Relaxed structures: Sr2NiCuP2

In Sr2NiCuP2, every Ni atom was replaced by Fe, Co or Au. Each began in the structure of Sr2NiCuP2, and the atoms and the lattice relaxed within its symmetry.

Sr2NiCuP2 (P-6m2), relaxed in PBEsol (our DFT code):
{"group": "P-6m2", "cell": {"a": 3.953, "c": 8.722}, "sites": [["Cu", "1d", "1/3", "2/3", 0.5], ["Ni", "1a", 0, 0, 0], ["P", "1b", 0, 0, 0.5], ["P", "1c", "1/3", "2/3", 0], ["Sr", "2i", "2/3", "1/3", 0.2462]]}

Sr2NiCuP2 (P-6m2), relaxed in MS0 (VASP):
{"group": "P-6m2", "cell": {"a": 4.005, "c": 8.823}, "sites": [["Cu", "1d", "1/3", "2/3", 0.5], ["Ni", "1a", 0, 0, 0], ["P", "1b", 0, 0, 0.5], ["P", "1c", "1/3", "2/3", 0], ["Sr", "2i", "2/3", "1/3", 0.2463]]}

Sr2NiCuP2 (P-6m2), relaxed in HISS (our DFT code):
{"group": "P-6m2", "cell": {"a": 4.007, "c": 8.704}, "sites": [["Cu", "1d", "1/3", "2/3", 0.5], ["Ni", "1a", 0, 0, 0], ["P", "1b", 0, 0, 0.5], ["P", "1c", "1/3", "2/3", 0], ["Sr", "2i", "2/3", "1/3", 0.2438]]}

Sr2NiCuP2 (P-6m2), relaxed in HSE06 (our DFT code):
{"group": "P-6m2", "cell": {"a": 4.013, "c": 8.75}, "sites": [["Cu", "1d", "1/3", "2/3", 0.5], ["Ni", "1a", 0, 0, 0], ["P", "1b", 0, 0, 0.5], ["P", "1c", "1/3", "2/3", 0], ["Sr", "2i", "2/3", "1/3", 0.2437]]}

Sr2FeCuP2 (P-6m2), spin-polarized, not the ground state, relaxed in PBEsol (our DFT code):
{"group": "P-6m2", "cell": {"a": 3.96, "c": 8.839}, "sites": [["Cu", "1d", "1/3", "2/3", 0.5], ["Fe", "1a", 0, 0, 0], ["P", "1b", 0, 0, 0.5], ["P", "1c", "1/3", "2/3", 0], ["Sr", "2i", "2/3", "1/3", 0.2512]]}

Sr2FeCuP2 (P-6m2), spin-polarized, not the ground state, relaxed in HSE06 (our DFT code):
{"group": "P-6m2", "cell": {"a": 4.125, "c": 8.776}, "sites": [["Cu", "1d", "1/3", "2/3", 0.5], ["Fe", "1a", 0, 0, 0], ["P", "1b", 0, 0, 0.5], ["P", "1c", "1/3", "2/3", 0], ["Sr", "2i", "2/3", "1/3", 0.2598]]}

Sr2CoCuP2 (P-6m2), relaxed in r2SCAN (our DFT code):
{"group": "P-6m2", "cell": {"a": 3.951, "c": 8.923}, "sites": [["Co", "1a", 0, 0, 0], ["Cu", "1d", "1/3", "2/3", 0.5], ["P", "1b", 0, 0, 0.5], ["P", "1c", "1/3", "2/3", 0], ["Sr", "2i", "2/3", "1/3", 0.2478]]}

Sr2CoCuP2 (P-6m2), relaxed in PBEsol (our DFT code):
{"group": "P-6m2", "cell": {"a": 3.913, "c": 8.844}, "sites": [["Co", "1a", 0, 0, 0], ["Cu", "1d", "1/3", "2/3", 0.5], ["P", "1b", 0, 0, 0.5], ["P", "1c", "1/3", "2/3", 0], ["Sr", "2i", "2/3", "1/3", 0.2465]]}

Sr2CoCuP2 (P-6m2), relaxed in MS0 (VASP):
{"group": "P-6m2", "cell": {"a": 3.966, "c": 8.928}, "sites": [["Co", "1a", 0, 0, 0], ["Cu", "1d", "1/3", "2/3", 0.5], ["P", "1b", 0, 0, 0.5], ["P", "1c", "1/3", "2/3", 0], ["Sr", "2i", "2/3", "1/3", 0.2478]]}

Sr2CoCuP2 (P-6m2), relaxed in HSE06 (our DFT code):
{"group": "P-6m2", "cell": {"a": 3.95, "c": 8.925}, "sites": [["Co", "1a", 0, 0, 0], ["Cu", "1d", "1/3", "2/3", 0.5], ["P", "1b", 0, 0, 0.5], ["P", "1c", "1/3", "2/3", 0], ["Sr", "2i", "2/3", "1/3", 0.2468]]}

Sr2AuCuP2 (P-6m2), relaxed in PBEsol (our DFT code):
{"group": "P-6m2", "cell": {"a": 4.178, "c": 8.488}, "sites": [["Au", "1a", 0, 0, 0], ["Cu", "1d", "1/3", "2/3", 0.5], ["P", "1b", 0, 0, 0.5], ["P", "1c", "1/3", "2/3", 0], ["Sr", "2i", "2/3", "1/3", 0.2563]]}

Sr2AuCuP2 (P-6m2), relaxed in MS0 (VASP):
{"group": "P-6m2", "cell": {"a": 4.23, "c": 8.571}, "sites": [["Au", "1a", 0, 0, 0], ["Cu", "1d", "1/3", "2/3", 0.5], ["P", "1b", 0, 0, 0.5], ["P", "1c", "1/3", "2/3", 0], ["Sr", "2i", "2/3", "1/3", 0.2545]]}

Sr2AuCuP2 (P-6m2), relaxed in HISS (our DFT code):
{"group": "P-6m2", "cell": {"a": 4.25, "c": 8.424}, "sites": [["Au", "1a", 0, 0, 0], ["Cu", "1d", "1/3", "2/3", 0.5], ["P", "1b", 0, 0, 0.5], ["P", "1c", "1/3", "2/3", 0], ["Sr", "2i", "2/3", "1/3", 0.2537]]}

Sr2AuCuP2 (P-6m2), relaxed in HSE06 (our DFT code):
{"group": "P-6m2", "cell": {"a": 4.259, "c": 8.448}, "sites": [["Au", "1a", 0, 0, 0], ["Cu", "1d", "1/3", "2/3", 0.5], ["P", "1b", 0, 0, 0.5], ["P", "1c", "1/3", "2/3", 0], ["Sr", "2i", "2/3", "1/3", 0.2536]]}

Sr2AuCuP2 (P-6m2), held on the lattice of Sr2NiCuP2, relaxed in r2SCAN (our DFT code):
{"group": "P-6m2", "cell": {"a": 3.991, "c": 8.81}, "sites": [["Au", "1a", 0, 0, 0], ["Cu", "1d", "1/3", "2/3", 0.5], ["P", "1b", 0, 0, 0.5], ["P", "1c", "1/3", "2/3", 0], ["Sr", "2i", "2/3", "1/3", 0.2582]]}

Sr2AuCuP2 (P-6m2), held on the lattice of Sr2NiCuP2, relaxed in PBEsol (our DFT code):
{"group": "P-6m2", "cell": {"a": 3.953, "c": 8.722}, "sites": [["Au", "1a", 0, 0, 0], ["Cu", "1d", "1/3", "2/3", 0.5], ["P", "1b", 0, 0, 0.5], ["P", "1c", "1/3", "2/3", 0], ["Sr", "2i", "2/3", "1/3", 0.2596]]}

Sr2AuCuP2 (P-6m2), held on the lattice of Sr2NiCuP2, relaxed in MS0 (VASP):
{"group": "P-6m2", "cell": {"a": 4.005, "c": 8.821}, "sites": [["Au", "1a", 0, 0, 0], ["Cu", "1d", "1/3", "2/3", 0.5], ["P", "1b", 0, 0, 0.5], ["P", "1c", "1/3", "2/3", 0], ["Sr", "2i", "2/3", "1/3", 0.2582]]}

Sr2AuCuP2 (P-6m2), held on the lattice of Sr2NiCuP2, relaxed in HSE06 (our DFT code):
{"group": "P-6m2", "cell": {"a": 4.013, "c": 8.75}, "sites": [["Au", "1a", 0, 0, 0], ["Cu", "1d", "1/3", "2/3", 0.5], ["P", "1b", 0, 0, 0.5], ["P", "1c", "1/3", "2/3", 0], ["Sr", "2i", "2/3", "1/3", 0.2589]]}
